Relaxed structures: MgSnSe2

In MgSnSe2, every Se atom was replaced by S or Te. Each began in the structure of MgSnSe2, and the atoms and the lattice relaxed within its symmetry.

MgSnSe2 (P4/mmm), relaxed in revPBE (GPAW):
{"group": "P4/mmm", "cell": {"a": 4.148, "c": 5.864}, "sites": [["Mg", "1a", 0, 0, 0], ["Se", "1b", 0, 0, 0.5], ["Se", "1c", 0.5, 0.5, 0], ["Sn", "1d", 0.5, 0.5, 0.5]]}

MgSnSe2 (P4/mmm), relaxed in r2SCAN+rVV10 (VASP):
{"group": "P4/mmm", "cell": {"a": 4.076, "c": 5.759}, "sites": [["Mg", "1a", 0, 0, 0], ["Se", "1b", 0, 0, 0.5], ["Se", "1c", 0.5, 0.5, 0], ["Sn", "1d", 0.5, 0.5, 0.5]]}

MgSnSe2 (P4/mmm), relaxed in PBEsol (SIESTA):
{"group": "P4/mmm", "cell": {"a": 4.093, "c": 5.778}, "sites": [["Mg", "1a", 0, 0, 0], ["Se", "1b", 0, 0, 0.5], ["Se", "1c", 0.5, 0.5, 0], ["Sn", "1d", 0.5, 0.5, 0.5]]}

MgSnS2 (P4/mmm), relaxed in PBE (VASP):
{"group": "P4/mmm", "cell": {"a": 3.951, "c": 5.582}, "sites": [["Mg", "1a", 0, 0, 0], ["S", "1b", 0, 0, 0.5], ["S", "1c", 0.5, 0.5, 0], ["Sn", "1d", 0.5, 0.5, 0.5]]}

MgSnS2 (P4/mmm), relaxed in revPBE (GPAW):
{"group": "P4/mmm", "cell": {"a": 3.976, "c": 5.619}, "sites": [["Mg", "1a", 0, 0, 0], ["S", "1b", 0, 0, 0.5], ["S", "1c", 0.5, 0.5, 0], ["Sn", "1d", 0.5, 0.5, 0.5]]}

MgSnS2 (P4/mmm), relaxed in PBEsol (SIESTA):
{"group": "P4/mmm", "cell": {"a": 3.919, "c": 5.53}, "sites": [["Mg", "1a", 0, 0, 0], ["S", "1b", 0, 0, 0.5], ["S", "1c", 0.5, 0.5, 0], ["Sn", "1d", 0.5, 0.5, 0.5]]}

MgSnTe2 (P4/mmm), relaxed in PBE (VASP):
{"group": "P4/mmm", "cell": {"a": 4.398, "c": 6.209}, "sites": [["Mg", "1a", 0, 0, 0], ["Sn", "1d", 0.5, 0.5, 0.5], ["Te", "1b", 0, 0, 0.5], ["Te", "1c", 0.5, 0.5, 0]]}

MgSnTe2 (P4/mmm), relaxed in revPBE (GPAW):
{"group": "P4/mmm", "cell": {"a": 4.422, "c": 6.245}, "sites": [["Mg", "1a", 0, 0, 0], ["Sn", "1d", 0.5, 0.5, 0.5], ["Te", "1b", 0, 0, 0.5], ["Te", "1c", 0.5, 0.5, 0]]}

MgSnTe2 (P4/mmm), relaxed in r2SCAN+rVV10 (VASP):
{"group": "P4/mmm", "cell": {"a": 4.354, "c": 6.147}, "sites": [["Mg", "1a", 0, 0, 0], ["Sn", "1d", 0.5, 0.5, 0.5], ["Te", "1b", 0, 0, 0.5], ["Te", "1c", 0.5, 0.5, 0]]}

MgSnTe2 (P4/mmm), relaxed in PBEsol (SIESTA):
{"group": "P4/mmm", "cell": {"a": 4.353, "c": 6.142}, "sites": [["Mg", "1a", 0, 0, 0], ["Sn", "1d", 0.5, 0.5, 0.5], ["Te", "1b", 0, 0, 0.5], ["Te", "1c", 0.5, 0.5, 0]]}

MgSnS2 (P4/mmm), held on the lattice of MgSnSe2, relaxed in PBE (VASP):
{"group": "P4/mmm", "cell": {"a": 4.123, "c": 5.825}, "sites": [["Mg", "1a", 0, 0, 0], ["S", "1b", 0, 0, 0.5], ["S", "1c", 0.5, 0.5, 0], ["Sn", "1d", 0.5, 0.5, 0.5]]}

MgSnS2 (P4/mmm), held on the lattice of MgSnSe2, relaxed in revPBE (GPAW):
{"group": "P4/mmm", "cell": {"a": 4.148, "c": 5.863}, "sites": [["Mg", "1a", 0, 0, 0], ["S", "1b", 0, 0, 0.5], ["S", "1c", 0.5, 0.5, 0], ["Sn", "1d", 0.5, 0.5, 0.5]]}

MgSnS2 (P4/mmm), held on the lattice of MgSnSe2, relaxed in PBEsol (SIESTA):
{"group": "P4/mmm", "cell": {"a": 4.092, "c": 5.781}, "sites": [["Mg", "1a", 0, 0, 0], ["S", "1b", 0, 0, 0.5], ["S", "1c", 0.5, 0.5, 0], ["Sn", "1d", 0.5, 0.5, 0.5]]}
